Fe2CrO4 (Imma)

The starting structure is that of Fe3O4 (Pmma), with the Fe on one of its sites replaced by Cr.

VASP relaxed the atoms and the lattice in PBE+U, with PBE PAW potentials (O, Cr_pv, Fe_pv), a 520 eV cutoff, Gaussian smearing of 0.05 eV, U = 3.7 eV on Cr d, U = 5.3 eV on Fe d and 4×4×3 k-points along the computed cell's own vectors. r2SCAN was run once at that geometry, with no U, from the same starting spins. Its potential for Cr has the 3p shell in the core. The spins are collinear and spin–orbit coupling is left out, so no moment has an orbital part. An atom's moment is the part within a sphere round it, so the atoms' moments needn't add up to the cell's. In a test, such moments on V to Ni lay typically 0.2 to 0.4 μB from measured ordered moments. In a test, a search of spin orders like the one below ended with antiparallel spins for three in four known antiferromagnets, and with parallel ones for seven in eight ferromagnets.

Computing times, on virtual CPUs of a shared Intel Xeon server
Method | k-points | Work | Runs | Total CPU time
PBE+U (VASP) | 4×4×3 | 1 cell of 28 atoms, relaxed | 8 | 16 h
r2SCAN (VASP) | 4×4×3 | 1 cell of 28 atoms, fixed geometry | 1 | 2.3 h
A total includes any relaxation, mostly from another method's geometry, and further runs for band edges, spin states, other properties or references, whose cells and meshes can differ.

The PBE+U formation energy is against the pure elements, each relaxed by the same method but with no U on Cr or Fe. It includes the fitted corrections of Wang et al. (2021) that the Materials Project uses: −0.687 eV for each O, −1.999 eV for each Cr and −2.256 eV for each Fe. In a test on known compounds, such values lay typically 0.05 eV per atom from measured enthalpies, and over 0.18 in one case of ten. It doesn't show whether the crystal is stable against other compounds.

Net spin moment of the 28-atom cell: PBE+U gives 16.00 μB, r2SCAN gives 13.16 μB
Formation energy: PBE+U gives −1.922 eV/atom
Volume: PBE+U gives 11.20 Å³ per atom

In PBE+U the state given has antiparallel spins that don't cancel, and a gap at the computed k-points. Its spins started with sizes of 4 μB on Cr and 5 μB on Fe. The crystal was first relaxed from a start with parallel spins, and two other patterns of signs were then tried at that geometry. The lower lay 34 meV per atom of Cr or Fe below the first state, so it was relaxed in its turn and is the one given. The first had parallel spins, with a net moment of 48.00 μB for this cell. An order that wasn't tried may lie lower. The relaxation kept the symmetry of the atoms and their starting spins. Any distortions of under 0.02 Å were then averaged out. The crystal started in the space group Pmma and ended in Imma. That change may belong to this one state at 0 K, and need not be seen in a sample. r2SCAN reached another spin state than PBE+U did.

The crystal is orthorhombic (Imma). Its 28-atom cell in fractional coordinates:
a, b, c = 6.095, 6.102, 8.43 Å; α, β, γ = 90°, 90°, 90°
O 0.9713 0 0.2582
O 0.0287 0 0.7418
O 0.4713 0 0.7418
O 0.5287 0 0.2582
O 0.9713 0.5 0.2418
O 0.0287 0.5 0.7582
O 0.4713 0.5 0.7582
O 0.5287 0.5 0.2418
O 0.25 0.7752 0.5094
O 0.75 0.7752 0.4906
O 0.75 0.2248 0.4906
O 0.25 0.2248 0.5094
O 0.25 0.7248 0.9906
O 0.75 0.7248 0.0094
O 0.75 0.2752 0.0094
O 0.25 0.2752 0.9906
Cr 0.25 0.75 0.75
Cr 0.75 0.75 0.25
Cr 0.75 0.25 0.25
Cr 0.25 0.25 0.75
Fe 0.75 0 0.8734
Fe 0.25 0 0.1266
Fe 0.75 0.5 0.6266
Fe 0.25 0.5 0.3734
Fe 0.5 0 0.5
Fe 0.5 0.5 0
Fe 0 0.5 0
Fe 0 0 0.5

Spin moments in μB, in the same order of atoms:
PBE+U: 0.04 0.04 0.04 0.04 0.04 0.04 0.04 0.04 0.14 0.14 0.14 0.14 0.14 0.14 0.14 0.14 2.94 2.94 2.94 2.94 −3.67 −3.67 −3.67 −3.67 4.29 4.29 4.29 4.29
r2SCAN: 0.00 0.00 0.00 0.00 0.00 0.00 0.00 0.00 0.07 0.07 0.07 0.07 0.07 0.07 0.07 0.07 2.86 2.86 2.86 2.86 −3.70 −3.70 −3.70 −3.70 3.94 3.94 3.94 3.94

The measured saturation moment per atom is 0.3143 μB at 50 K (Chambers et al., 2017; on samples of about this composition whose sites are disordered; it includes the orbital moment; on deposited layers), while PBE+U gives 0.57 μB.